Relaxed structures: Mg3ZnO4

The amount of Al in Mg3ZnO4 was varied, by putting it in place of one Zn atom in cells of 48 and 32 atoms. In each cell the atoms and the lattice relaxed.

Mg3ZnO4 (R-3m), relaxed in PBE (VASP):
{"group": "R-3m", "cell": {"a": 3.019, "c": 59.195}, "sites": [["Mg", "6c", 0, 0, 0.062], ["Mg", "6c", 0, 0, 0.3127], ["Mg", "6c", 0, 0, 0.4367], ["O", "3a", 0, 0, 0], ["O", "3b", 0, 0, 0.5], ["O", "6c", 0, 0, 0.1235], ["O", "6c", 0, 0, 0.2506], ["O", "6c", 0, 0, 0.3747], ["Zn", "6c", 0, 0, 0.1881]]}

Mg3ZnO4 (R-3m), relaxed in r2SCAN+D3(BJ) (VASP):
{"group": "R-3m", "cell": {"a": 2.967, "c": 58.192}, "sites": [["Mg", "6c", 0, 0, 0.062], ["Mg", "6c", 0, 0, 0.3127], ["Mg", "6c", 0, 0, 0.4367], ["O", "3a", 0, 0, 0], ["O", "3b", 0, 0, 0.5], ["O", "6c", 0, 0, 0.1236], ["O", "6c", 0, 0, 0.2506], ["O", "6c", 0, 0, 0.3747], ["Zn", "6c", 0, 0, 0.188]]}

Al substituting for Zn in Mg3ZnO4 (R-3m), 16.7% Al, relaxed in PBE (VASP):
48
Lattice="0.0002 -5.238 -0.0003 -4.5365 2.6192 0.0006 1.5141 -0.8742 -19.7685" pbc="T T T"
Mg -1.51 -2.62 -18.552
Mg -3.022 -0.001 -18.551
Mg 0.002 -0.001 -18.552
O -3.022 -1.748 -17.337
O 0.003 -1.747 -17.337
O -1.51 0.872 -17.337
Mg 0.003 -3.493 -16.106
Mg -1.51 -0.874 -16.106
Mg -3.022 1.745 -16.104
O -1.506 -2.619 -14.889
O -3.022 -0.005 -14.888
O 0 0 -14.889
Mg -3.021 -1.747 -13.656
Mg 0.002 -1.748 -13.656
Mg -1.509 0.871 -13.656
O -3.021 1.744 -12.488
O 0.003 -3.494 -12.439
O -1.509 -0.875 -12.439
Zn -1.533 -2.634 -11.174
Zn -3.021 0.026 -11.174
Zn 0.027 -0.016 -11.175
O -3.024 -1.922 -9.694
O 0.153 -1.658 -9.695
O -1.666 0.962 -9.693
Zn 0 -3.492 -8.67
Zn -1.512 -0.873 -8.669
Al -3.024 1.746 -8.555
O -1.624 -2.683 -7.349
O 0.11 -0.064 -7.35
O -3.025 0.129 -7.349
Mg -0.01 -1.751 -6.125
Mg -3.025 -1.735 -6.125
Mg -1.504 0.868 -6.125
O 0 -3.492 -4.928
O -1.513 -0.873 -4.928
O -3.025 1.746 -4.875
Mg -1.518 -2.622 -3.676
Mg -3.025 0.007 -3.676
Mg 0.005 -0.003 -3.676
O -3.025 -1.74 -2.462
O -0.005 -1.749 -2.462
O -1.508 0.871 -2.462
Mg 0 -3.492 -1.23
Mg -1.512 -0.873 -1.23
Mg -3.025 1.746 -1.229
O -1.513 -2.619 -0.015
O -3.024 0.001 -0.015
O 0 0 -0.016

Al substituting for Zn in Mg3ZnO4 (R-3m), 16.7% Al, relaxed in r2SCAN+D3(BJ) (VASP):
48
Lattice="0.0002 -5.1486 -0.0002 -4.4591 2.5745 0.0004 1.4877 -0.8589 -19.4462" pbc="T T T"
Mg -1.487 -2.574 -18.25
Mg -2.973 0 -18.249
Mg 0 0 -18.25
O -2.973 -1.716 -17.057
O 0 -1.716 -17.057
O -1.487 0.858 -17.057
Mg 0 -3.432 -15.845
Mg -1.487 -0.858 -15.844
Mg -2.973 1.717 -15.844
O -1.484 -2.573 -14.651
O -2.973 -0.002 -14.651
O -0.002 0.001 -14.651
Mg -2.972 -1.717 -13.436
Mg 0.001 -1.717 -13.436
Mg -1.486 0.858 -13.437
O -2.971 1.715 -12.278
O 0.002 -3.433 -12.248
O -1.485 -0.859 -12.248
Zn -1.497 -2.588 -10.99
Zn -2.966 0.016 -10.99
Zn 0.016 -0.009 -10.995
O -2.971 -1.887 -9.536
O 0.149 -1.633 -9.537
O -1.631 0.941 -9.534
Zn 0.005 -3.434 -8.527
Zn -1.483 -0.861 -8.527
Al -2.971 1.715 -8.415
O -1.588 -2.634 -7.224
O 0.105 -0.061 -7.225
O -2.972 0.119 -7.224
Mg -2.972 -1.703 -6.021
Mg -0.011 -1.724 -6.022
Mg -1.474 0.851 -6.022
O 0.001 -3.433 -4.841
O -1.486 -0.858 -4.841
O -2.972 1.716 -4.798
Mg -1.491 -2.577 -3.614
Mg -2.973 0.006 -3.614
Mg 0.005 -0.003 -3.614
O -2.973 -1.711 -2.42
O -0.005 -1.718 -2.421
O -1.483 0.856 -2.42
Mg -0.001 -3.432 -1.209
Mg -1.487 -0.857 -1.209
Mg -2.974 1.717 -1.209
O -1.488 -2.574 -0.016
O -2.974 0.001 -0.016
O -0.001 0.001 -0.016

Al substituting for Zn in Mg3ZnO4 (R-3m), 25% Al, relaxed in PBE (VASP) (doubtful: this method may have relaxed the cell to another structure than the given one):
32
Lattice="-1.4982 2.5949 0 1.4982 2.5949 0 -1.4982 0.865 -41.8198" pbc="T T T"
Mg -1.498 4.325 -41.19
O -1.498 2.595 -39.974
Mg 0 3.46 -38.736
O -1.498 4.325 -37.521
Mg -1.498 2.595 -36.281
O 0 3.46 -35.1
Zn -1.498 4.325 -33.746
O -1.498 2.595 -29.766
Al 0 3.46 -29.12
O -1.498 4.325 -27.76
Mg -1.498 2.595 -26.537
O 0 3.46 -25.321
Mg -1.498 4.325 -24.083
O -1.498 2.595 -22.867
Mg 0 3.46 -21.629
O 0 1.73 -20.412
Mg -1.498 2.595 -19.174
O 0 3.46 -17.958
Mg 0 1.73 -16.72
O -1.498 2.595 -15.504
Mg 0 3.46 -14.264
O 0 1.73 -13.078
Zn -1.498 2.595 -11.775
O 0 3.46 -10.509
Zn 0 1.73 -9.223
O -1.498 2.595 -7.941
Mg 0 3.46 -6.733
O 0 1.73 -5.515
Mg -1.498 2.595 -4.278
O 0 3.46 -3.062
Mg 0 1.73 -1.824
O -1.498 2.595 -0.608
